Mn3Co3AsP2 (P-62m)

Mn3Co3AsP2 was built from Mn3Ni3AsP2 (P-62m; itself made from MnNiP by substitution) by replacing Ni by Co.

PBE: plane-wave DFT, gave the structure
PET-OMat-S: machine-learned potential, relaxed for itself

Computing times, on virtual CPUs of a shared Intel Xeon (Granite Rapids) server
Method | k-points | One run
PBE | 6×6×9 | 3.4 min on 1 CPU
PET-OMat-S | n/a | under 1 s on 1 CPU
One run is the wall time to compute the 9-atom cell from scratch, at fixed geometry with those k-points, plus any analysis of its bands, orbitals and charges, which differs between methods.

The density of states is a broadened average over interpolated bands, and can be 20% or more from the value at the Fermi level itself. The formation energy's elemental references include antiferromagnetic fcc Mn and orthorhombic P. Bulk Mn3Co3AsP2 was computed with parallel spins. At its relaxed geometry under PBE, the lower of two antiparallel starts ends about 80 meV per magnetic atom higher, and no other order was tried.

The crystal is hexagonal, P-62m (No. 189), with a = 5.911 Å, c = 3.531 Å. Its sites are P 2d (1/3, 2/3, 1/2); Mn 3f (0, 0.5832, 0); Co 3g (0, 0.2652, 1/2); As 1a (0, 0, 0).

At 0 K, PET-OMat-S finds no imaginary vibration in a supercell of 72 atoms.

Property | Method and value
Formation energy (eV/atom) | PBE gives −0.478, PET-OMat-S gives −0.492
Spin moment per atom (μB) | PBE gives 1.02
Volume per atom (Å³) | PBE gives 11.87, PET-OMat-S gives 11.91
Bulk modulus (GPa) | PET-OMat-S gives 168
Density of states at E_F (states/eV per atom) | PBE gives 0.49

It has no band gap in PBE, and the states at the Fermi level are mainly Mn d and Co d.